Orthorhombic Na2LiBa3SbBi2 from first principles

Na2LiBa3SbBi2 was derived from Na3Ba3SbBi2 (P-62m) by replacing 33.3% of the Na by Li in an ordered pattern.

Method
PBEsol: plane-wave DFT (GPAW), gave the structure
HSE06: hybrid DFT (VASP), relaxed for itself
MACE-MPA-0: machine-learned potential, relaxed for itself

Computing times, on virtual CPUs of a shared Intel Xeon server
Method | k-points | One run
PBEsol (GPAW) | 4×4×5 | 2.7 min on 2 CPUs
r2SCAN (GPAW) | 4×4×5 | 5.2 min on 8 CPUs
DD-RSH-CAM (VASP) | 2×2×3 | not given
HSE06 (VASP) | 2×2×3 | not given
MACE-MPA-0 | n/a | under 1 s on 1 CPU
One run is the wall time to compute the 9-atom cell from scratch, at fixed geometry with those k-points, plus any analysis of its bands, orbitals and charges, which differs between methods. One run of DD-RSH-CAM (VASP) leaves out the run for its permittivity. Semilocal runs correct the energies, forces and stresses of HSE06 (VASP) for a coarse k-mesh, and a single run's time leaves them out.

Spin-orbit coupling is left out of the properties listed below, though the crystal holds Bi and Sb. The HSE06 k-mesh is coarse, which can put its gap about 0.05 eV off.

Properties
Property | PBEsol | HSE06 | MACE-MPA-0
Band gap (eV) | 0.60 | 1.19 | n/a
Formation energy (eV/atom) | −0.830 | −0.956 | −0.796
Volume per atom (Å³) | 34.33 | 35.39 | 35.98
Bulk modulus (GPa) | 27 | n/a | 23
Harmonic-mean electron mass (m_e) | 0.274 | 0.170 | n/a
Harmonic-mean hole mass (m_e) | 0.17 | 0.23 | n/a

In PBEsol the gap is direct; the valence edge is mainly Bi p.

Stability
At 0 K, PBEsol finds no imaginary vibration at the zone centre.

Structure
The crystal is orthorhombic (Amm2). Its primitive cell in JSON:
{"lattice_angstrom": [[8.2814, 0.0, 0.0], [-4.1407, 7.3908, 0.0], [0.0, 0.0, 5.0473]], "species": ["Li", "Na", "Na", "Sb", "Ba", "Ba", "Ba", "Bi", "Bi"], "fractional": [[0.2403, 0.0, 0.0], [0.7685, 0.7646, 0.0], [0.0039, 0.2354, 0.0], [0.0175, 0.0, 0.5], [0.5777, 0.0, 0.5], [0.4126, 0.4163, 0.5], [0.9963, 0.5837, 0.5], [0.3294, 0.6756, 0.0], [0.6538, 0.3244, 0.0]]}